Relaxed structures: Ga4Al2PSb5

A uniaxial stress strained Ga4Al2PSb5 along [1-100]. Positive strain is tensile. Indices refer to the conventional cell of the ordered crystal (P3m1). The atoms and the rest of the lattice relaxed, so that the only stress is the imposed one.

Ga4Al2PSb5 (P3m1), relaxed in PBEsol (VASP):
{"group": "P3m1", "cell": {"a": 4.24, "c": 20.973}, "sites": [["Al", "1c", "2/3", "1/3", 0.1647], ["Al", "1c", "2/3", "1/3", 0.8207], ["Ga", "1b", "1/3", "2/3", 0.3369], ["Ga", "1b", "1/3", "2/3", 0.6784], ["Ga", "1b", "1/3", "2/3", 0.9931], ["Ga", "1c", "2/3", "1/3", 0.5074], ["P", "1b", "1/3", "2/3", 0.7918], ["Sb", "1b", "1/3", "2/3", 0.1193], ["Sb", "1b", "1/3", "2/3", 0.4631], ["Sb", "1c", "2/3", "1/3", 0.2924], ["Sb", "1c", "2/3", "1/3", 0.6334], ["Sb", "1c", "2/3", "1/3", 0.9487]]}

Ga4Al2PSb5 (P3m1), relaxed in vdW-DF2 (VASP):
{"group": "P3m1", "cell": {"a": 4.413, "c": 21.914}, "sites": [["Al", "1c", "2/3", "1/3", 0.1637], ["Al", "1c", "2/3", "1/3", 0.8226], ["Ga", "1b", "1/3", "2/3", 0.3356], ["Ga", "1b", "1/3", "2/3", 0.6793], ["Ga", "1b", "1/3", "2/3", 0.9936], ["Ga", "1c", "2/3", "1/3", 0.5074], ["P", "1b", "1/3", "2/3", 0.7924], ["Sb", "1b", "1/3", "2/3", 0.1203], ["Sb", "1b", "1/3", "2/3", 0.4621], ["Sb", "1c", "2/3", "1/3", 0.2903], ["Sb", "1c", "2/3", "1/3", 0.6336], ["Sb", "1c", "2/3", "1/3", 0.9489]]}

Ga4Al2PSb5 (P3m1), +0.75% uniaxial strain along [1-100], relaxed in r2SCAN (VASP):
{"group": "Cm", "cell": {"a": 7.417, "b": 4.241, "c": 21.049, "beta": 90.0}, "sites": [["Al", "2a", 0.3326, 0, 0.1782], ["Al", "2a", 0.3335, 0, 0.8353], ["Ga", "2a", 0.1666, 0.5, 0.3223], ["Ga", "2a", 0.1668, 0.5, 0.0063], ["Ga", "2a", 0.167, 0.5, 0.6634], ["Ga", "2a", 0.3331, 0, 0.4934], ["P", "2a", 0.1657, 0.5, 0.2086], ["Sb", "2a", 0.1654, 0.5, 0.5372], ["Sb", "2a", 0.1656, 0.5, 0.8801], ["Sb", "2a", 0.3343, 0, 0.3672], ["Sb", "2a", 0.3346, 0, 0.0506], ["Sb", "2a", 0.3347, 0, 0.7078]]}

Ga4Al2PSb5 (P3m1), +0.75% uniaxial strain along [1-100], relaxed in PBEsol (VASP):
{"group": "Cm", "cell": {"a": 7.399, "b": 4.227, "c": 20.953, "beta": 90.01}, "sites": [["Al", "2a", 0.3326, 0, 0.8207], ["Al", "2a", 0.3341, 0, 0.1646], ["Ga", "2a", 0.1658, 0.5, 0.3368], ["Ga", "2a", 0.1663, 0.5, 0.6783], ["Ga", "2a", 0.1663, 0.5, 0.993], ["Ga", "2a", 0.3345, 0, 0.5073], ["P", "2a", 0.1654, 0.5, 0.7918], ["Sb", "2a", 0.1659, 0.5, 0.1194], ["Sb", "2a", 0.1661, 0.5, 0.4632], ["Sb", "2a", 0.334, 0, 0.2924], ["Sb", "2a", 0.3343, 0, 0.9488], ["Sb", "2a", 0.3346, 0, 0.6334]]}

Ga4Al2PSb5 (P3m1), +0.75% uniaxial strain along [1-100], relaxed in vdW-DF2 (VASP):
{"group": "Cm", "cell": {"a": 7.7, "b": 4.403, "c": 21.896, "beta": 90.01}, "sites": [["Al", "2a", 0.3324, 0, 0.1774], ["Al", "2a", 0.3332, 0, 0.8363], ["Ga", "2a", 0.1667, 0.5, 0.0065], ["Ga", "2a", 0.1669, 0.5, 0.3208], ["Ga", "2a", 0.1669, 0.5, 0.6646], ["Ga", "2a", 0.3333, 0, 0.4927], ["P", "2a", 0.1659, 0.5, 0.2075], ["Sb", "2a", 0.1655, 0.5, 0.8796], ["Sb", "2a", 0.1658, 0.5, 0.5378], ["Sb", "2a", 0.3343, 0, 0.051], ["Sb", "2a", 0.3345, 0, 0.3663], ["Sb", "2a", 0.3346, 0, 0.7097]]}

Ga4Al2PSb5 (P3m1), +1.5% uniaxial strain along [1-100], relaxed in r2SCAN (VASP):
{"group": "Cm", "cell": {"a": 7.472, "b": 4.232, "c": 21.028, "beta": 90.0}, "sites": [["Al", "2a", 0.3319, 0, 0.1782], ["Al", "2a", 0.3334, 0, 0.8354], ["Ga", "2a", 0.1669, 0.5, 0.3224], ["Ga", "2a", 0.1671, 0.5, 0.0063], ["Ga", "2a", 0.1671, 0.5, 0.6636], ["Ga", "2a", 0.3329, 0, 0.4935], ["P", "2a", 0.1648, 0.5, 0.2086], ["Sb", "2a", 0.1643, 0.5, 0.5371], ["Sb", "2a", 0.1644, 0.5, 0.8799], ["Sb", "2a", 0.3355, 0, 0.3672], ["Sb", "2a", 0.3358, 0, 0.0504], ["Sb", "2a", 0.3359, 0, 0.7077]]}

Ga4Al2PSb5 (P3m1), +1.5% uniaxial strain along [1-100], relaxed in PBEsol (VASP):
{"group": "Cm", "cell": {"a": 7.454, "b": 4.217, "c": 20.929, "beta": 90.01}, "sites": [["Al", "2a", 0.3317, 0, 0.8207], ["Al", "2a", 0.3339, 0, 0.1645], ["Ga", "2a", 0.1661, 0.5, 0.3367], ["Ga", "2a", 0.1665, 0.5, 0.9929], ["Ga", "2a", 0.1666, 0.5, 0.6782], ["Ga", "2a", 0.3345, 0, 0.5072], ["P", "2a", 0.1641, 0.5, 0.7919], ["Sb", "2a", 0.1646, 0.5, 0.1195], ["Sb", "2a", 0.1651, 0.5, 0.4633], ["Sb", "2a", 0.3353, 0, 0.2925], ["Sb", "2a", 0.3356, 0, 0.949], ["Sb", "2a", 0.336, 0, 0.6335]]}

Ga4Al2PSb5 (P3m1), +1.5% uniaxial strain along [1-100], relaxed in vdW-DF2 (VASP):
{"group": "Cm", "cell": {"a": 7.758, "b": 4.394, "c": 21.878, "beta": 90.02}, "sites": [["Al", "2a", 0.3315, 0, 0.1774], ["Al", "2a", 0.333, 0, 0.8364], ["Ga", "2a", 0.1668, 0.5, 0.6647], ["Ga", "2a", 0.1668, 0.5, 0.0065], ["Ga", "2a", 0.1674, 0.5, 0.3209], ["Ga", "2a", 0.3334, 0, 0.4928], ["P", "2a", 0.1654, 0.5, 0.2075], ["Sb", "2a", 0.1645, 0.5, 0.8795], ["Sb", "2a", 0.1649, 0.5, 0.5378], ["Sb", "2a", 0.3353, 0, 0.0509], ["Sb", "2a", 0.3354, 0, 0.7096], ["Sb", "2a", 0.3358, 0, 0.3663]]}

Ga4Al2PSb5 (P3m1), +2.25% uniaxial strain along [1-100], relaxed in r2SCAN (VASP):
{"group": "Cm", "cell": {"a": 7.527, "b": 4.223, "c": 21.003, "beta": 90.0}, "sites": [["Al", "2a", 0.331, 0, 0.8216], ["Al", "2a", 0.3335, 0, 0.1645], ["Ga", "2a", 0.1671, 0.5, 0.3364], ["Ga", "2a", 0.1671, 0.5, 0.6776], ["Ga", "2a", 0.1674, 0.5, 0.9935], ["Ga", "2a", 0.3328, 0, 0.5065], ["P", "2a", 0.1638, 0.5, 0.7915], ["Sb", "2a", 0.1631, 0.5, 0.463], ["Sb", "2a", 0.1634, 0.5, 0.1201], ["Sb", "2a", 0.3368, 0, 0.633], ["Sb", "2a", 0.3368, 0, 0.2924], ["Sb", "2a", 0.3371, 0, 0.9496]]}

Ga4Al2PSb5 (P3m1), +2.25% uniaxial strain along [1-100], relaxed in PBEsol (VASP):
{"group": "Cm", "cell": {"a": 7.509, "b": 4.208, "c": 20.903, "beta": 90.0}, "sites": [["Al", "2a", 0.3308, 0, 0.8206], ["Al", "2a", 0.3338, 0, 0.1644], ["Ga", "2a", 0.1662, 0.5, 0.3366], ["Ga", "2a", 0.1666, 0.5, 0.9929], ["Ga", "2a", 0.167, 0.5, 0.6781], ["Ga", "2a", 0.3346, 0, 0.507], ["P", "2a", 0.163, 0.5, 0.792], ["Sb", "2a", 0.1634, 0.5, 0.1197], ["Sb", "2a", 0.1642, 0.5, 0.4633], ["Sb", "2a", 0.3364, 0, 0.2926], ["Sb", "2a", 0.3367, 0, 0.9491], ["Sb", "2a", 0.3373, 0, 0.6336]]}

Ga4Al2PSb5 (P3m1), +2.25% uniaxial strain along [1-100], relaxed in vdW-DF2 (VASP):
{"group": "Cm", "cell": {"a": 7.815, "b": 4.385, "c": 21.86, "beta": 90.02}, "sites": [["Al", "2a", 0.3303, 0, 0.1774], ["Al", "2a", 0.3326, 0, 0.8364], ["Ga", "2a", 0.1666, 0.5, 0.0066], ["Ga", "2a", 0.167, 0.5, 0.6648], ["Ga", "2a", 0.168, 0.5, 0.321], ["Ga", "2a", 0.3336, 0, 0.493], ["P", "2a", 0.1649, 0.5, 0.2075], ["Sb", "2a", 0.1632, 0.5, 0.8794], ["Sb", "2a", 0.1642, 0.5, 0.5377], ["Sb", "2a", 0.336, 0, 0.0507], ["Sb", "2a", 0.3364, 0, 0.7096], ["Sb", "2a", 0.3372, 0, 0.3662]]}

Ga4Al2PSb5 (P3m1), +2.25% uniaxial strain along [1-100], other dimensions held, relaxed in r2SCAN (VASP):
{"group": "Cm", "cell": {"a": 7.527, "b": 4.25, "c": 21.068, "beta": 90.0}, "sites": [["Al", "2a", 0.3315, 0, 0.1781], ["Al", "2a", 0.333, 0, 0.8355], ["Ga", "2a", 0.1669, 0.5, 0.6638], ["Ga", "2a", 0.1671, 0.5, 0.0065], ["Ga", "2a", 0.1673, 0.5, 0.3223], ["Ga", "2a", 0.3334, 0, 0.4936], ["P", "2a", 0.1645, 0.5, 0.2085], ["Sb", "2a", 0.1638, 0.5, 0.8798], ["Sb", "2a", 0.1643, 0.5, 0.5371], ["Sb", "2a", 0.3359, 0, 0.7077], ["Sb", "2a", 0.3361, 0, 0.0503], ["Sb", "2a", 0.3363, 0, 0.367]]}

Ga4Al2PSb5 (P3m1), +2.25% uniaxial strain along [1-100], other dimensions held, relaxed in PBEsol (VASP):
{"group": "Cm", "cell": {"a": 7.509, "b": 4.24, "c": 20.973, "beta": 90.0}, "sites": [["Al", "2a", 0.3315, 0, 0.1793], ["Al", "2a", 0.3337, 0, 0.8357], ["Ga", "2a", 0.1663, 0.5, 0.6635], ["Ga", "2a", 0.1665, 0.5, 0.0071], ["Ga", "2a", 0.1669, 0.5, 0.3219], ["Ga", "2a", 0.3343, 0, 0.493], ["P", "2a", 0.164, 0.5, 0.2081], ["Sb", "2a", 0.1642, 0.5, 0.8803], ["Sb", "2a", 0.1648, 0.5, 0.5367], ["Sb", "2a", 0.3357, 0, 0.7074], ["Sb", "2a", 0.3357, 0, 0.0508], ["Sb", "2a", 0.3364, 0, 0.3664]]}

Ga4Al2PSb5 (P3m1), +2.25% uniaxial strain along [1-100], other dimensions held, relaxed in vdW-DF2 (VASP):
{"group": "Cm", "cell": {"a": 7.815, "b": 4.413, "c": 21.914, "beta": 90.0}, "sites": [["Al", "2a", 0.3308, 0, 0.1773], ["Al", "2a", 0.3327, 0, 0.8365], ["Ga", "2a", 0.1666, 0.5, 0.0066], ["Ga", "2a", 0.1671, 0.5, 0.6648], ["Ga", "2a", 0.1678, 0.5, 0.321], ["Ga", "2a", 0.3334, 0, 0.493], ["P", "2a", 0.1652, 0.5, 0.2075], ["Sb", "2a", 0.1639, 0.5, 0.8793], ["Sb", "2a", 0.1647, 0.5, 0.5377], ["Sb", "2a", 0.3354, 0, 0.0507], ["Sb", "2a", 0.3358, 0, 0.7095], ["Sb", "2a", 0.3364, 0, 0.3662]]}
